Relaxed structures: Sn2Pb2CGe3

In Sn2Pb2CGe3, every Sn atom was replaced by Zr, Hf or Ta. Each began in the structure of Sn2Pb2CGe3, and the atoms and the lattice relaxed within its symmetry.

Sn2Pb2CGe3 (Pmm2), relaxed in r2SCAN (our DFT code):
{"group": "Pmm2", "cell": {"a": 4.158, "b": 4.255, "c": 12.075}, "sites": [["C", "1c", 0.5, 0, 0.882], ["Ge", "1b", 0, 0.5, 0.1], ["Ge", "1b", 0, 0.5, 0.6376], ["Ge", "1c", 0.5, 0, 0.377], ["Pb", "1d", 0.5, 0.5, 0.24], ["Pb", "1d", 0.5, 0.5, 0.781], ["Sn", "1a", 0, 0, 0.5104], ["Sn", "1a", 0, 0, 0.9721]]}

Sn2Pb2CGe3 (Pmm2), relaxed in optB86b-vdW (VASP):
{"group": "Pmm2", "cell": {"a": 4.184, "b": 4.286, "c": 12.256}, "sites": [["C", "1c", 0.5, 0, 0.8826], ["Ge", "1b", 0, 0.5, 0.0986], ["Ge", "1b", 0, 0.5, 0.6381], ["Ge", "1c", 0.5, 0, 0.3771], ["Pb", "1d", 0.5, 0.5, 0.2393], ["Pb", "1d", 0.5, 0.5, 0.7829], ["Sn", "1a", 0, 0, 0.511], ["Sn", "1a", 0, 0, 0.9704]]}

Zr2Pb2CGe3 (Pmm2), unstable to distortion according to a learned potential, relaxed in PBEsol (our DFT code):
{"group": "Pmm2", "cell": {"a": 3.252, "b": 4.707, "c": 13.33}, "sites": [["C", "1c", 0.5, 0, 0.874], ["Ge", "1b", 0, 0.5, 0.0714], ["Ge", "1b", 0, 0.5, 0.6225], ["Ge", "1c", 0.5, 0, 0.3682], ["Pb", "1d", 0.5, 0.5, 0.2507], ["Pb", "1d", 0.5, 0.5, 0.809], ["Zr", "1a", 0, 0, 0.5338], ["Zr", "1a", 0, 0, 0.9706]]}

Zr2Pb2CGe3 (Pmm2), unstable to distortion according to a learned potential, relaxed in optB86b-vdW (VASP) (doubtful: it relaxed to a cell whose proportions differ from the given one's by over 8%):
{"group": "Pmm2", "cell": {"a": 3.285, "b": 4.855, "c": 13.213}, "sites": [["C", "1c", 0.5, 0, 0.8745], ["Ge", "1b", 0, 0.5, 0.0671], ["Ge", "1b", 0, 0.5, 0.6186], ["Ge", "1c", 0.5, 0, 0.3689], ["Pb", "1d", 0.5, 0.5, 0.2518], ["Pb", "1d", 0.5, 0.5, 0.8109], ["Zr", "1a", 0, 0, 0.5366], ["Zr", "1a", 0, 0, 0.9715]]}

Zr2Pb2CGe3 (Pmm2), unstable to distortion according to a learned potential, relaxed in HSE06 (our DFT code):
{"group": "Pmm2", "cell": {"a": 3.343, "b": 4.603, "c": 13.575}, "sites": [["C", "1c", 0.5, 0, 0.8793], ["Ge", "1b", 0, 0.5, 0.0793], ["Ge", "1b", 0, 0.5, 0.6258], ["Ge", "1c", 0.5, 0, 0.3635], ["Pb", "1d", 0.5, 0.5, 0.2467], ["Pb", "1d", 0.5, 0.5, 0.8053], ["Zr", "1a", 0, 0, 0.5288], ["Zr", "1a", 0, 0, 0.9713]]}

Hf2Pb2CGe3 (Pmm2), unstable to distortion according to a learned potential, relaxed in PBEsol (our DFT code):
{"group": "Pmm2", "cell": {"a": 3.237, "b": 4.698, "c": 13.268}, "sites": [["C", "1c", 0.5, 0, 0.8751], ["Ge", "1b", 0, 0.5, 0.0691], ["Ge", "1b", 0, 0.5, 0.6212], ["Ge", "1c", 0.5, 0, 0.369], ["Hf", "1a", 0, 0, 0.5335], ["Hf", "1a", 0, 0, 0.9713], ["Pb", "1d", 0.5, 0.5, 0.2508], ["Pb", "1d", 0.5, 0.5, 0.81]]}

Hf2Pb2CGe3 (Pmm2), unstable to distortion according to a learned potential, relaxed in optB86b-vdW (VASP):
{"group": "Pmm2", "cell": {"a": 3.274, "b": 4.823, "c": 13.198}, "sites": [["C", "1c", 0.5, 0, 0.8759], ["Ge", "1b", 0, 0.5, 0.0656], ["Ge", "1b", 0, 0.5, 0.6179], ["Ge", "1c", 0.5, 0, 0.3699], ["Hf", "1a", 0, 0, 0.5357], ["Hf", "1a", 0, 0, 0.972], ["Pb", "1d", 0.5, 0.5, 0.2517], ["Pb", "1d", 0.5, 0.5, 0.8113]]}

Hf2Pb2CGe3 (Pmm2), unstable to distortion according to a learned potential, relaxed in HSE06 (our DFT code):
{"group": "Pmm2", "cell": {"a": 3.342, "b": 4.607, "c": 13.466}, "sites": [["C", "1c", 0.5, 0, 0.8801], ["Ge", "1b", 0, 0.5, 0.0774], ["Ge", "1b", 0, 0.5, 0.6251], ["Ge", "1c", 0.5, 0, 0.364], ["Hf", "1a", 0, 0, 0.5288], ["Hf", "1a", 0, 0, 0.9719], ["Pb", "1d", 0.5, 0.5, 0.2464], ["Pb", "1d", 0.5, 0.5, 0.8063]]}

Ta2Pb2CGe3 (Pmm2), unstable to distortion according to a learned potential, relaxed in PBEsol (our DFT code):
{"group": "Pmm2", "cell": {"a": 3.078, "b": 4.644, "c": 13.48}, "sites": [["C", "1c", 0.5, 0, 0.8831], ["Ge", "1b", 0, 0.5, 0.062], ["Ge", "1b", 0, 0.5, 0.6075], ["Ge", "1c", 0.5, 0, 0.3786], ["Pb", "1d", 0.5, 0.5, 0.2519], ["Pb", "1d", 0.5, 0.5, 0.8074], ["Ta", "1a", 0, 0, 0.5347], ["Ta", "1a", 0, 0, 0.9747]]}

Ta2Pb2CGe3 (Pmm2), unstable to distortion according to a learned potential, relaxed in optB86b-vdW (VASP):
{"group": "Pmm2", "cell": {"a": 3.109, "b": 4.692, "c": 13.639}, "sites": [["C", "1c", 0.5, 0, 0.8839], ["Ge", "1b", 0, 0.5, 0.061], ["Ge", "1b", 0, 0.5, 0.6069], ["Ge", "1c", 0.5, 0, 0.3798], ["Pb", "1d", 0.5, 0.5, 0.2519], ["Pb", "1d", 0.5, 0.5, 0.8068], ["Ta", "1a", 0, 0, 0.5353], ["Ta", "1a", 0, 0, 0.9744]]}

Ta2Pb2CGe3 (Pmm2), unstable to distortion according to a learned potential, relaxed in HSE06 (our DFT code):
{"group": "Pmm2", "cell": {"a": 3.113, "b": 4.644, "c": 13.624}, "sites": [["C", "1c", 0.5, 0, 0.8883], ["Ge", "1b", 0, 0.5, 0.0661], ["Ge", "1b", 0, 0.5, 0.6042], ["Ge", "1c", 0.5, 0, 0.375], ["Pb", "1d", 0.5, 0.5, 0.2491], ["Pb", "1d", 0.5, 0.5, 0.8087], ["Ta", "1a", 0, 0, 0.5312], ["Ta", "1a", 0, 0, 0.9774]]}
